Relaxed structures: TaNbMo2Co8

A uniaxial stress strained TaNbMo2Co8 along [1-100]. Positive strain is tensile. The atoms and the rest of the lattice relaxed, so that the only stress is the imposed one.

TaNbMo2Co8 (P3m1), spin-polarized, relaxed in r2SCAN (doubtful):
{"group": "P3m1", "cell": {"a": 4.745, "c": 7.765}, "sites": [["Co", "1c", "2/3", "1/3", 0.5002], ["Co", "1c", "2/3", "1/3", 0.9997], ["Co", "3d", 0.0059, 0.5029, 0.2517], ["Co", "3d", 0.3271, 0.1636, 0.7481], ["Mo", "1a", 0, 0, 0.4497], ["Mo", "1b", "1/3", "2/3", 0.5496], ["Nb", "1b", "1/3", "2/3", 0.9317], ["Ta", "1a", 0, 0, 0.0695]]}

TaNbMo2Co8 (P3m1), -1% uniaxial strain along [1-100], spin-polarized, relaxed in PBEsol:
{"group": "Cm", "cell": {"a": 7.982, "b": 4.669, "c": 7.631, "beta": 90.07}, "sites": [["Co", "2a", 0.1666, 0.5, 0.5002], ["Co", "2a", 0.1667, 0.5, 0.0003], ["Co", "2a", 0.3356, 0.5, 0.7494], ["Co", "2a", 0.4979, 0, 0.2508], ["Co", "4b", 0.0831, 0.2478, 0.7485], ["Co", "4b", 0.2502, 0.2481, 0.2517], ["Mo", "2a", 0.0001, 0, 0.4443], ["Mo", "2a", 0.3332, 0, 0.5553], ["Nb", "2a", 0.3335, 0, 0.9221], ["Ta", "2a", 0.4999, 0.5, 0.0771]]}

TaNbMo2Co8 (P3m1), -1% uniaxial strain along [1-100], spin-polarized, relaxed in r2SCAN (doubtful):
{"group": "Cm", "cell": {"a": 8.134, "b": 4.766, "c": 7.785, "beta": 90.12}, "sites": [["Co", "2a", 0.1667, 0.5, 0.9997], ["Co", "2a", 0.1667, 0.5, 0.5001], ["Co", "2a", 0.3368, 0.5, 0.7484], ["Co", "2a", 0.4967, 0, 0.2516], ["Co", "4b", 0.0821, 0.2456, 0.7479], ["Co", "4b", 0.2511, 0.2458, 0.2519], ["Mo", "2a", 0.3335, 0, 0.5497], ["Mo", "2a", 0.4998, 0.5, 0.4496], ["Nb", "2a", 0.3337, 0, 0.9314], ["Ta", "2a", 0.4996, 0.5, 0.0699]]}

TaNbMo2Co8 (P3m1), +1% uniaxial strain along [1-100], spin-polarized, relaxed in PBEsol:
{"group": "Cm", "cell": {"a": 8.144, "b": 4.642, "c": 7.59, "beta": 90.06}, "sites": [["Co", "2a", 0.0009, 0.5, 0.2518], ["Co", "2a", 0.1655, 0, 0.7484], ["Co", "2a", 0.3333, 0, 0.5003], ["Co", "2a", 0.3333, 0, 0.0003], ["Co", "4b", 0.2487, 0.2525, 0.2511], ["Co", "4b", 0.4181, 0.2528, 0.7492], ["Mo", "2a", 0.0001, 0, 0.4442], ["Mo", "2a", 0.1665, 0.5, 0.5554], ["Nb", "2a", 0.1668, 0.5, 0.9225], ["Ta", "2a", 0.4998, 0.5, 0.0765]]}

TaNbMo2Co8 (P3m1), +1% uniaxial strain along [1-100], spin-polarized, relaxed in r2SCAN (doubtful):
{"group": "Cm", "cell": {"a": 8.299, "b": 4.726, "c": 7.746, "beta": 90.11}, "sites": [["Co", "2a", 0.0026, 0.5, 0.252], ["Co", "2a", 0.1639, 0, 0.7481], ["Co", "2a", 0.3332, 0, 0.5002], ["Co", "2a", 0.3336, 0, 0.9998], ["Co", "4b", 0.2482, 0.2546, 0.2516], ["Co", "4b", 0.4186, 0.2549, 0.7482], ["Mo", "2a", 0.1669, 0.5, 0.5496], ["Mo", "2a", 0.4998, 0.5, 0.4497], ["Nb", "2a", 0.1671, 0.5, 0.9319], ["Ta", "2a", 0.4995, 0.5, 0.0692]]}

TaNbMo2Co8 (P3m1), +2% uniaxial strain along [1-100], spin-polarized, relaxed in PBEsol:
{"group": "Cm", "cell": {"a": 8.224, "b": 4.631, "c": 7.57, "beta": 90.12}, "sites": [["Co", "2a", 0.0005, 0.5, 0.2521], ["Co", "2a", 0.166, 0, 0.7481], ["Co", "2a", 0.3333, 0, 0.5003], ["Co", "2a", 0.3333, 0, 0.0004], ["Co", "4b", 0.2481, 0.2529, 0.2507], ["Co", "4b", 0.4187, 0.2532, 0.7496], ["Mo", "2a", 0.0002, 0, 0.4443], ["Mo", "2a", 0.1664, 0.5, 0.5552], ["Nb", "2a", 0.167, 0.5, 0.9229], ["Ta", "2a", 0.4996, 0.5, 0.076]]}

TaNbMo2Co8 (P3m1), +2% uniaxial strain along [1-100], spin-polarized, relaxed in r2SCAN (doubtful):
{"group": "Cm", "cell": {"a": 8.381, "b": 4.707, "c": 7.728, "beta": 90.21}, "sites": [["Co", "2a", 0.0021, 0.5, 0.2523], ["Co", "2a", 0.1642, 0, 0.7481], ["Co", "2a", 0.3331, 0, 0.5003], ["Co", "2a", 0.3338, 0, 0.9998], ["Co", "4b", 0.2477, 0.2548, 0.2514], ["Co", "4b", 0.4189, 0.2551, 0.7482], ["Mo", "2a", 0.1672, 0.5, 0.5497], ["Mo", "2a", 0.4997, 0.5, 0.4496], ["Nb", "2a", 0.1676, 0.5, 0.9321], ["Ta", "2a", 0.499, 0.5, 0.0689]]}

TaNbMo2Co8 (P3m1), +2% uniaxial strain along [1-100], other dimensions held, spin-polarized, relaxed in PBEsol:
{"group": "Cm", "cell": {"a": 8.224, "b": 4.655, "c": 7.611, "beta": 90.0}, "sites": [["Co", "2a", 0.0008, 0.5, 0.7484], ["Co", "2a", 0.1657, 0, 0.2513], ["Co", "2a", 0.3333, 0, 0.4997], ["Co", "2a", 0.3333, 0, 0.9996], ["Co", "4b", 0.2483, 0.2529, 0.7493], ["Co", "4b", 0.4186, 0.2532, 0.2504], ["Mo", "2a", 0.0002, 0, 0.5552], ["Mo", "2a", 0.1664, 0.5, 0.4454], ["Nb", "2a", 0.167, 0.5, 0.0776], ["Ta", "2a", 0.4996, 0.5, 0.9235]]}

TaNbMo2Co8 (P3m1), +2% uniaxial strain along [1-100], other dimensions held, spin-polarized, relaxed in r2SCAN (doubtful):
{"group": "Cm", "cell": {"a": 8.381, "b": 4.744, "c": 7.767, "beta": 90.0}, "sites": [["Co", "2a", 0.0022, 0.5, 0.7478], ["Co", "2a", 0.1641, 0, 0.2516], ["Co", "2a", 0.3329, 0, 0.4996], ["Co", "2a", 0.3339, 0, 0.0002], ["Co", "4b", 0.2479, 0.2547, 0.7485], ["Co", "4b", 0.4188, 0.2551, 0.252], ["Mo", "2a", 0.167, 0.5, 0.4509], ["Mo", "2a", 0.5, 0.5, 0.55], ["Nb", "2a", 0.1674, 0.5, 0.0677], ["Ta", "2a", 0.4992, 0.5, 0.9312]]}
